Relaxed structures: La2YPt4Ga3

In La2YPt4Ga3, one Ga atom in 9 (8-fold site) was replaced by Al, Ge or Pb. All runs used one cell of 30 atoms, in which the atoms and the lattice relaxed.

La2YPt4Ga3 (C222), relaxed in PBEsol:
{"group": "C222", "cell": {"a": 5.953, "b": 6.071, "c": 11.258}, "sites": [["Ga", "2b", 0, 0.5, 0], ["Ga", "4k", 0.25, 0.25, 0.3784], ["La", "4k", 0.25, 0.25, 0.7304], ["Pt", "2c", 0, 0.5, 0.5], ["Pt", "2d", 0, 0, 0.5], ["Pt", "4k", 0.25, 0.25, 0.1571], ["Y", "2a", 0, 0, 0]]}

Al substituting for Ga (8-fold site) in La2YPt4Ga3 (C222), 1 in 9, relaxed in PBEsol:
{"group": "C222", "cell": {"a": 6.083, "b": 18.038, "c": 11.163}, "sites": [["Al", "2b", 0, 0.5, 0], ["Ga", "4g", 0, 0.1656, 0], ["Ga", "4k", 0.25, 0.25, 0.3819], ["Ga", "8l", 0.2495, 0.0825, 0.6226], ["La", "4k", 0.25, 0.25, 0.7268], ["La", "8l", 0.2496, 0.416, 0.2696], ["Pt", "2c", 0, 0.5, 0.5], ["Pt", "2d", 0, 0, 0.5], ["Pt", "4h", 0, 0.1655, 0.5], ["Pt", "4h", 0, 0.3349, 0.5], ["Pt", "4k", 0.25, 0.25, 0.1592], ["Pt", "8l", 0.2413, 0.4187, 0.8463], ["Y", "2a", 0, 0, 0], ["Y", "4g", 0, 0.3307, 0]]}

Al substituting for Ga (8-fold site) in La2YPt4Ga3 (C222), 1 in 9, relaxed in r2SCAN (doubtful):
{"group": "C222", "cell": {"a": 6.128, "b": 18.466, "c": 11.137}, "sites": [["Al", "2b", 0, 0.5, 0], ["Ga", "4g", 0, 0.1655, 0], ["Ga", "4k", 0.25, 0.25, 0.3864], ["Ga", "8l", 0.2492, 0.0819, 0.6211], ["La", "4k", 0.25, 0.25, 0.7237], ["La", "8l", 0.2493, 0.4157, 0.2705], ["Pt", "2c", 0, 0.5, 0.5], ["Pt", "2d", 0, 0, 0.5], ["Pt", "4h", 0, 0.1645, 0.5], ["Pt", "4h", 0, 0.3362, 0.5], ["Pt", "4k", 0.25, 0.25, 0.1611], ["Pt", "8l", 0.2403, 0.4189, 0.8468], ["Y", "2a", 0, 0, 0], ["Y", "4g", 0, 0.3302, 0]]}

Ge substituting for Ga (8-fold site) in La2YPt4Ga3 (C222), 1 in 9, relaxed in PBEsol:
{"group": "C222", "cell": {"a": 6.058, "b": 17.864, "c": 11.27}, "sites": [["Ga", "4g", 0, 0.1674, 0], ["Ga", "4k", 0.25, 0.25, 0.3764], ["Ga", "8l", 0.2498, 0.4161, 0.6206], ["Ge", "2b", 0, 0.5, 0], ["La", "4k", 0.25, 0.25, 0.7319], ["La", "8l", 0.2488, 0.083, 0.2704], ["Pt", "2c", 0, 0.5, 0.5], ["Pt", "2d", 0, 0, 0.5], ["Pt", "4h", 0, 0.1676, 0.5], ["Pt", "4h", 0, 0.3325, 0.5], ["Pt", "4k", 0.25, 0.25, 0.1554], ["Pt", "8l", 0.2467, 0.0838, 0.8409], ["Y", "2a", 0, 0, 0], ["Y", "4g", 0, 0.3349, 0]]}

Ge substituting for Ga (8-fold site) in La2YPt4Ga3 (C222), 1 in 9, relaxed in r2SCAN (doubtful):
{"group": "C222", "cell": {"a": 6.105, "b": 18.305, "c": 11.232}, "sites": [["Ga", "4g", 0, 0.1677, 0], ["Ga", "4k", 0.25, 0.25, 0.378], ["Ga", "8l", 0.2493, 0.4157, 0.6171], ["Ge", "2b", 0, 0.5, 0], ["La", "4k", 0.25, 0.25, 0.7313], ["La", "8l", 0.2481, 0.0828, 0.2725], ["Pt", "2c", 0, 0.5, 0.5], ["Pt", "2d", 0, 0, 0.5], ["Pt", "4h", 0, 0.1681, 0.5], ["Pt", "4h", 0, 0.3317, 0.5], ["Pt", "4k", 0.25, 0.25, 0.1549], ["Pt", "8l", 0.2453, 0.084, 0.8396], ["Y", "2a", 0, 0, 0], ["Y", "4g", 0, 0.3355, 0]]}

Pb substituting for Ga (8-fold site) in La2YPt4Ga3 (C222), 1 in 9, relaxed in PBEsol:
{"group": "C222", "cell": {"a": 6.087, "b": 18.208, "c": 11.224}, "sites": [["Ga", "4g", 0, 0.1676, 0], ["Ga", "4k", 0.25, 0.25, 0.3797], ["Ga", "8l", 0.2462, 0.4168, 0.6182], ["La", "4k", 0.25, 0.25, 0.7279], ["La", "8l", 0.2458, 0.0843, 0.275], ["Pb", "2b", 0, 0.5, 0], ["Pt", "2c", 0, 0.5, 0.5], ["Pt", "2d", 0, 0, 0.5], ["Pt", "4h", 0, 0.1663, 0.5], ["Pt", "4h", 0, 0.3317, 0.5], ["Pt", "4k", 0.25, 0.25, 0.1576], ["Pt", "8l", 0.2259, 0.0914, 0.8385], ["Y", "2a", 0, 0, 0], ["Y", "4g", 0, 0.3312, 0]]}

Pb substituting for Ga (8-fold site) in La2YPt4Ga3 (C222), 1 in 9, relaxed in r2SCAN (doubtful):
{"group": "C222", "cell": {"a": 6.142, "b": 18.545, "c": 11.231}, "sites": [["Ga", "4g", 0, 0.1676, 0], ["Ga", "4k", 0.25, 0.25, 0.3815], ["Ga", "8l", 0.2454, 0.4166, 0.6158], ["La", "4k", 0.25, 0.25, 0.7271], ["La", "8l", 0.2447, 0.0844, 0.2764], ["Pb", "2b", 0, 0.5, 0], ["Pt", "2c", 0, 0.5, 0.5], ["Pt", "2d", 0, 0, 0.5], ["Pt", "4h", 0, 0.1661, 0.5], ["Pt", "4h", 0, 0.331, 0.5], ["Pt", "4k", 0.25, 0.25, 0.158], ["Pt", "8l", 0.2254, 0.0915, 0.8376], ["Y", "2a", 0, 0, 0], ["Y", "4g", 0, 0.3314, 0]]}
